Crystal record: GdNb3O9 (C2/m)

The starting structure is that of CeTa3O9 (C2/m), with Ce replaced by Gd, and Ta replaced by Nb.

VASP relaxed the atoms and the lattice in PBE+U, with PBE PAW potentials (O, Nb_pv, Gd), a 520 eV cutoff, Gaussian smearing of 0.05 eV, U = 6 eV on Gd f and 4×4×4 k-points along the computed cell's own vectors. The spins are collinear and spin–orbit coupling is left out, so no moment has an orbital part. An atom's moment is the part within a sphere round it, so the atoms' moments needn't add up to the cell's. In a test, a search of spin orders like the one below ended with antiparallel spins for three in four known antiferromagnets, and with parallel ones for seven in eight ferromagnets.

Computing times, on virtual CPUs of a shared Intel Xeon server
Method | k-points | Work | Runs | Total CPU time
PBE+U (VASP) | 4×4×4 | 1 cell of 26 atoms, relaxed | 3 | 3.6 h
A total includes any relaxation, mostly from another method's geometry, and further runs for band edges, spin states, other properties or references, whose cells and meshes can differ.

The PBE+U formation energy is against the pure elements, each relaxed by the same method. It includes the fitted corrections of Wang et al. (2021) that the Materials Project uses: −0.687 eV for each O. In a test on known compounds, such values lay typically 0.05 eV per atom from measured enthalpies, and over 0.18 in one case of ten. It doesn't show whether the crystal is stable against other compounds.

The crystal is monoclinic (C2/m). Its 26-atom cell in fractional coordinates:
a, b, c = 7.4, 7.4, 6.562 Å; α, β, γ = 93.82°, 93.82°, 62.24°
O 0.0777 0.5013 0.7152
O 0.4987 0.9223 0.2848
O 0.9223 0.4987 0.2848
O 0.5013 0.0777 0.7152
O 0.6986 0.118 0.0471
O 0.882 0.3014 0.9529
O 0.3014 0.882 0.9529
O 0.118 0.6986 0.0471
O 0.3792 0.8001 0.5713
O 0.1999 0.6208 0.4287
O 0.6208 0.1999 0.4287
O 0.8001 0.3792 0.5713
O 0.9238 0.9238 0.6845
O 0.0762 0.0762 0.3155
O 0.5436 0.5436 0.2102
O 0.4564 0.4564 0.7898
O 0.727 0.727 0.9166
O 0.273 0.273 0.0834
Nb 0.2173 0.7134 0.7366
Nb 0.2866 0.7827 0.2634
Nb 0.7827 0.2866 0.2634
Nb 0.7134 0.2173 0.7366
Nb 0.5 0 0
Nb 0 0.5 0
Gd 0.7314 0.7314 0.5558
Gd 0.2686 0.2686 0.4442

Spin moments in μB, in the same order of atoms:
PBE+U: −0.01 −0.01 −0.01 −0.01 0.00 0.00 0.00 0.00 −0.01 −0.01 −0.01 −0.01 0.00 0.00 0.00 0.00 −0.01 −0.01 0.00 0.00 0.00 0.00 0.00 0.00 6.84 6.84

Property | Method and value
Net spin moment of the 26-atom cell | PBE+U gives 14.00 μB
Formation energy | PBE+U gives −3.221 eV/atom
Volume | PBE+U gives 12.19 Å³ per atom

In PBE+U the state given has parallel spins, and a gap at the computed k-points. Its spins started with sizes of 0.6 μB on Nb and 7 μB on Gd. The crystal was first relaxed from a start with parallel spins, and one other pattern of signs was then tried at that geometry. The first state is the one given. The other had antiparallel spins that cancel, and lay within 1 meV per atom of Gd of it, above or below. So small a difference leaves the true order open. The relaxation kept the symmetry of the atoms and their starting spins. Any distortions of under 0.02 Å were then averaged out.